Crystal record: Mg2Ge4S3Se3 (Cm)

This crystal was modelled from Mg2Pb4S3Se3 (Cm; itself made from PbS by substitution) by replacing Pb by Ge.

We optimised the atoms and lattice with plane-wave HSE06 in our DFT code, keeping the symmetry. For comparison we relaxed it with r2SCAN (our DFT code) and the machine-learned potential MACE-MPA-0.

Computing times, on virtual CPUs of a shared AMD EPYC server
Method | k-points | One run
HSE06 (our DFT code) | 4×3×4 | 84 s on 2 CPUs
r2SCAN (our DFT code) | 7×5×7 | 3.3 min on 1 CPU
GLLB-SC (GPAW) | 7×5×7 | not given
HISS (our DFT code) | 4×3×4 | 2.1 min on 2 CPUs
G0W0@r2SCAN (VASP) | 3×2×3 | not given
MACE-MPA-0 | n/a | under 1 s on 1 CPU
One run is the wall time to compute the 12-atom cell from scratch, at fixed geometry with those k-points, plus any analysis of its bands, orbitals and charges, which differs between methods. Semilocal runs correct the energies, forces and stresses of HSE06 (our DFT code) and HISS (our DFT code) for a coarse k-mesh, and a single run's time leaves them out.

The formation energy's elemental references include the S8 molecule. The HSE06 k-mesh is coarse, which can put its gap about 0.05 eV off.

Property | HSE06 | r2SCAN | MACE-MPA-0
Band gap (eV) | 1.16 | 0.96 | n/a
Formation energy (eV/atom) | −0.552 | −0.582 | −0.540
Volume per atom (Å³) | 21.10 | 21.28 | 21.57
Harmonic-mean electron mass (m_e) | n/a | 0.244 | n/a
Harmonic-mean hole mass (m_e) | n/a | 0.31 | n/a
Highest TO phonon at Γ (cm⁻¹) | 288 | 284 | 280

In HSE06 the gap is direct. PBEsol in our DFT code disagrees on the band gap, giving 0.49 eV. The hybrid HISS in our DFT code disagrees on the band gap, giving 1.49 eV.

At 0 K, HSE06 finds it unstable, with imaginary vibration at the zone centre (down to 55i cm⁻¹).

The crystal is monoclinic (Cm). Its primitive cell in fractional coordinates:
a, b, c = 3.864, 6.959, 10.204 Å; α, β, γ = 109.58°, 100.92°, 90°
Mg 0.9968 0.0049 0.9936
Mg 0.5027 0.4975 0.0053
S 0.9204 0.234 0.8408
S 0.7504 0.7394 0.5008
S 0.0781 0.7072 0.1562
Se 0.4219 0.7361 0.8439
Se 0.2493 0.2364 0.4987
Se 0.5796 0.2229 0.1591
Ge 0.3389 0.0338 0.6777
Ge 0.829 0.5339 0.658
Ge 0.6658 0.0163 0.3316
Ge 0.1672 0.5375 0.3343